Trigonal Sn3PbS8 from first principles

Sn3PbS8 was modelled from PbS2 (Pa-3) by replacing 75% of the Pb by Sn in an ordered pattern.

The geometry is from HSE06 (our DFT code, 420 eV cutoff) under symmetry constraints. Values from r2SCAN (our DFT code) and the machine-learned potential PET-OMat-S follow a separate relaxation.

Computing times, on virtual CPUs of a shared AMD EPYC server
Method | k-points | One run
HSE06 (our DFT code) | 4×4×4 | 47 s on 4 CPUs
HSE06 (VASP) | 3×3×3 | not given
r2SCAN (our DFT code) | 4×4×4 | 27 s on 1 CPU
r2SCAN+rVV10 (our DFT code) | 4×4×4 | 34 s on 1 CPU
OFR2 (VASP) | 4×4×4 | not given
LC-ωPBE (our DFT code) | 2×2×2 | 56 s on 1 CPU
PET-OMat-S | n/a | under 1 s on 1 CPU
One run is the wall time to compute the 12-atom cell from scratch, at fixed geometry with those k-points, plus any analysis of its bands, orbitals and charges, which differs between methods. Semilocal runs correct the energies, forces and stresses of HSE06 (VASP) for a coarse k-mesh, and a single run's time leaves them out.

A machine-learned potential finds that this structure, once disturbed, distorts and gains at least 24 meV per atom. Spin-orbit coupling is left out of the properties listed below, though the crystal holds Pb. The formation energy's elemental references include the S8 molecule.

The crystal is trigonal (R-3). Its primitive cell in POSCAR format:
Sn3PbS8
1.0
6.8447 -0.041 0.041
-0.041 6.8447 -0.041
0.041 -0.041 6.8447
S Sn Pb
8 3 1
Direct
0.418 0.4081 0.4107
0.582 0.5919 0.5893
0.0919 0.5893 0.918
0.9081 0.4107 0.082
0.9107 0.082 0.5919
0.0893 0.918 0.4081
0.5864 0.9136 0.0864
0.4136 0.0864 0.9136
0 0 0
0.5 0 0.5
0.5 0.5 0
0 0.5 0.5

Method | Band gap (eV) | Formation energy (eV/atom) | Volume per atom (Å³) | Bulk modulus (GPa)
HSE06 | 0.77 | −0.193 | 26.72 | n/a
r2SCAN | 0.29 | −0.257 | 26.53 | n/a
PET-OMat-S | n/a | −0.218 | 27.07 | 39

In HSE06 the gap is indirect; the valence edge is mainly S p and Sn s; the conduction edge is mainly Sn p and S p. LC-ωPBE typically makes a semiconductor's gap 4.5 eV too wide. The hybrid LC-ωPBE in our DFT code disagrees on the band gap, giving 4.75 eV. PBEsol in our DFT code disagrees on the band gap, giving 0.00 eV.

At 0 K, PBEsol in our DFT code finds it unstable, with imaginary vibration at the zone centre (down to 74i cm⁻¹).